Relaxed structures: Zn3PbSn2P6

One point defect at a time was put into Zn3PbSn2P6: P vacancy (site 3 of 3); P interstitial. The perfect cell has 24 atoms. Its lattice was held, and the atoms relaxed.

A neutral P vacancy (site 3 of 3) in Zn3PbSn2P6 (P-4m2), 24-atom cell, spin-polarized, relaxed in PBE (VASP):
23
Lattice="-4.0763 0 4.0763 -4.0763 0 -4.0763 4.0763 -17.0922 0" pbc="T T T"
Pb -2.038 -8.494 -2.391
Sn -2.038 -14.256 -2.057
Sn -2.038 -2.827 -2.056
P 0 -15.828 -2.038
P 0 -10.184 -2.038
P -4.076 -4.413 -2.038
Zn 0.006 -17.076 0
Zn 4.071 -17.076 0
P -2.038 -12.763 0
P 2.038 -12.693 0
Zn -4.01 -11.413 0
Zn -0.066 -11.413 0
P -2.038 -7.183 0
Zn -3.663 -5.545 0
Zn -0.413 -5.545 0
P -6.114 -1.284 0
P -2.038 -1.312 0
P 0 -15.828 2.038
P 0 -10.184 2.038
P -4.076 -4.413 2.038
Sn -2.038 -14.256 2.057
Sn -2.038 -2.827 2.056
Pb -2.038 -8.494 2.391

A neutral P interstitial in Zn3PbSn2P6 (P-4m2), 24-atom cell, spin-polarized, relaxed in PBE (VASP):
25
Lattice="-4.0763 0 4.0763 -4.0763 0 -4.0763 4.0763 -17.0922 0" pbc="T T T"
Zn -4.077 -0.07 -4.004
Pb -2.042 -7.624 -2.118
P 0.031 -15.907 -1.961
Sn -2.038 -14.447 -1.96
P -3.941 -4.348 -2.017
Sn -2.038 -2.709 -2.002
P -2.039 -12.856 0.045
Zn -4.104 -5.614 0.009
Zn 0.03 -5.613 0.008
P -6.114 -1.284 -0.013
P 2.038 -12.826 0.132
P -2.038 -1.293 0.102
Zn -4.075 -0.07 0.072
Zn -4.037 -11.705 0.418
Zn -0.04 -11.708 0.416
P -2.039 -8.821 0.364
P -2.036 -6.697 0.938
P -3.922 -9.567 1.331
P -0.155 -9.57 1.329
P -0.032 -15.907 2.115
Sn -2.038 -14.357 2.129
P -4.21 -4.348 2.059
Sn -2.038 -2.931 2.084
P -2.037 -6.731 3.211
Pb -2.038 -9.556 3.43
